Relaxed structures: PdCuGa

The outermost plane of Cu on both faces of a (100) film of PdCuGa was replaced by Li, Ag or Pt. The film has 15 atoms in its cell. They relaxed, at the in-plane lattice that an earlier step gave it.

A (100) film of PdCuGa, about 8 Å thick, relaxed in PBEsol (GPAW):
15
Lattice="8.4966 0 0 0 3.0721 0 0 0 19.1684" pbc="T T F"
Cu 1.627 1.536 6.454
Ga 6.896 1.536 6.513
Pd 4.39 1.536 6.69
Pd 0.017 0 7.762
Ga 2.797 0 7.949
Cu 5.786 0 8.305
Cu 1.389 1.536 9.584
Pd 4.046 1.536 9.584
Ga 7.376 1.536 9.584
Cu 5.786 0 10.864
Ga 2.797 0 11.219
Pd 0.017 0 11.406
Pd 4.39 1.536 12.478
Cu 1.627 1.536 12.714
Ga 6.896 1.536 12.655

A (100) film of PdCuGa, about 8 Å thick, with Li for the outermost Cu, relaxed in PBEsol (GPAW):
15
Lattice="8.4966 0 0 0 3.0721 0 0 0 19.2145" pbc="T T F"
Li 1.514 1.536 6.091
Ga 6.916 1.536 6.548
Pd 4.4 1.536 6.8
Pd 0.096 0 7.77
Ga 2.729 0 7.964
Cu 5.831 0 8.342
Cu 1.399 1.536 9.607
Pd 4.048 1.536 9.607
Ga 7.416 1.536 9.607
Cu 5.831 0 10.872
Ga 2.729 0 11.251
Pd 0.096 0 11.445
Pd 4.4 1.536 12.415
Ga 6.916 1.536 12.666
Li 1.514 1.536 13.124

A (100) film of PdCuGa, about 8 Å thick, with Ag for the outermost Cu, relaxed in PBEsol (GPAW):
15
Lattice="8.4966 0 0 0 3.0721 0 0 0 19.2145" pbc="T T F"
Ag 1.586 1.536 6.078
Ga 6.913 1.536 6.526
Pd 4.398 1.536 6.749
Pd 0.04 0 7.81
Ga 2.751 0 7.949
Cu 5.807 0 8.333
Cu 1.409 1.536 9.607
Pd 4.04 1.536 9.607
Ga 7.394 1.536 9.607
Cu 5.807 0 10.881
Ga 2.751 0 11.265
Pd 0.04 0 11.405
Pd 4.398 1.536 12.465
Ga 6.913 1.536 12.689
Ag 1.586 1.536 13.136

A (100) film of PdCuGa, about 8 Å thick, with Pt for the outermost Cu, relaxed in PBEsol (GPAW):
15
Lattice="8.4966 0 0 0 3.0721 0 0 0 19.2145" pbc="T T F"
Pd 4.541 1.536 6.324
Ga 7.146 1.536 6.476
Pt 1.45 1.536 6.681
Ga 3.067 0 7.761
Cu 5.646 0 8.037
Pd 8.322 0 8.208
Cu 1.538 1.536 9.607
Pd 4.107 1.536 9.607
Ga 6.845 1.536 9.607
Pd 8.322 0 11.007
Cu 5.646 0 11.178
Ga 3.067 0 11.453
Pt 1.45 1.536 12.534
Ga 7.146 1.536 12.739
Pd 4.541 1.536 12.89
